Relaxed structures: W2IrPt

A uniaxial stress strained W2IrPt along [010]. Positive strain is tensile. Indices refer to the conventional cell of the ordered crystal (Pmm2). The atoms and the rest of the lattice relaxed, so that the only stress is the imposed one.

W2IrPt (Pmm2), relaxed in r2SCAN (VASP):
{"group": "Pmm2", "cell": {"a": 2.759, "b": 4.471, "c": 4.896}, "sites": [["Ir", "1d", 0.5, 0.5, 0.3286], ["Pt", "1c", 0.5, 0, 0.6705], ["W", "1a", 0, 0, 0.1688], ["W", "1b", 0, 0.5, 0.8321]]}

W2IrPt (Pmm2), relaxed in TPSS (VASP):
{"group": "Pmm2", "cell": {"a": 2.756, "b": 4.464, "c": 4.878}, "sites": [["Ir", "1d", 0.5, 0.5, 0.3285], ["Pt", "1c", 0.5, 0, 0.6705], ["W", "1a", 0, 0, 0.1687], ["W", "1b", 0, 0.5, 0.8323]]}

W2IrPt (Pmm2), +1% uniaxial strain along [010], relaxed in r2SCAN (VASP):
{"group": "Pmm2", "cell": {"a": 2.754, "b": 4.516, "c": 4.882}, "sites": [["Ir", "1d", 0.5, 0.5, 0.3288], ["Pt", "1c", 0.5, 0, 0.6703], ["W", "1a", 0, 0, 0.1691], ["W", "1b", 0, 0.5, 0.8318]]}

W2IrPt (Pmm2), +1% uniaxial strain along [010], relaxed in PBEsol (VASP):
{"group": "Pmm2", "cell": {"a": 2.743, "b": 4.495, "c": 4.853}, "sites": [["Ir", "1d", 0.5, 0.5, 0.329], ["Pt", "1c", 0.5, 0, 0.6703], ["W", "1a", 0, 0, 0.1696], ["W", "1b", 0, 0.5, 0.8312]]}

W2IrPt (Pmm2), +2% uniaxial strain along [010], relaxed in r2SCAN (VASP):
{"group": "Pmm2", "cell": {"a": 2.749, "b": 4.56, "c": 4.869}, "sites": [["Ir", "1d", 0.5, 0.5, 0.3291], ["Pt", "1c", 0.5, 0, 0.67], ["W", "1a", 0, 0, 0.1694], ["W", "1b", 0, 0.5, 0.8315]]}

W2IrPt (Pmm2), +2% uniaxial strain along [010], relaxed in PBEsol (VASP):
{"group": "Pmm2", "cell": {"a": 2.738, "b": 4.54, "c": 4.84}, "sites": [["Ir", "1d", 0.5, 0.5, 0.3291], ["Pt", "1c", 0.5, 0, 0.6701], ["W", "1a", 0, 0, 0.1698], ["W", "1b", 0, 0.5, 0.8309]]}

W2IrPt (Pmm2), +3% uniaxial strain along [010], relaxed in r2SCAN (VASP):
{"group": "Pmm2", "cell": {"a": 2.744, "b": 4.605, "c": 4.857}, "sites": [["Ir", "1d", 0.5, 0.5, 0.3293], ["Pt", "1c", 0.5, 0, 0.6698], ["W", "1a", 0, 0, 0.1697], ["W", "1b", 0, 0.5, 0.8312]]}

W2IrPt (Pmm2), +3% uniaxial strain along [010], relaxed in PBEsol (VASP):
{"group": "Pmm2", "cell": {"a": 2.733, "b": 4.584, "c": 4.829}, "sites": [["Ir", "1d", 0.5, 0.5, 0.3293], ["Pt", "1c", 0.5, 0, 0.67], ["W", "1a", 0, 0, 0.1701], ["W", "1b", 0, 0.5, 0.8306]]}

W2IrPt (Pmm2), +3% uniaxial strain along [010], relaxed in TPSS (VASP):
{"group": "Pmm2", "cell": {"a": 2.74, "b": 4.598, "c": 4.843}, "sites": [["Ir", "1d", 0.5, 0.5, 0.3291], ["Pt", "1c", 0.5, 0, 0.6699], ["W", "1a", 0, 0, 0.1695], ["W", "1b", 0, 0.5, 0.8315]]}

W2IrPt (Pmm2), +3% uniaxial strain along [010], other dimensions held, relaxed in r2SCAN (VASP):
{"group": "Pmm2", "cell": {"a": 2.759, "b": 4.605, "c": 4.896}, "sites": [["Ir", "1d", 0.5, 0.5, 0.3289], ["Pt", "1c", 0.5, 0, 0.6701], ["W", "1a", 0, 0, 0.1694], ["W", "1b", 0, 0.5, 0.8315]]}

W2IrPt (Pmm2), +3% uniaxial strain along [010], other dimensions held, relaxed in PBEsol (VASP):
{"group": "Pmm2", "cell": {"a": 2.748, "b": 4.584, "c": 4.865}, "sites": [["Ir", "1d", 0.5, 0.5, 0.3289], ["Pt", "1c", 0.5, 0, 0.6702], ["W", "1a", 0, 0, 0.17], ["W", "1b", 0, 0.5, 0.8309]]}
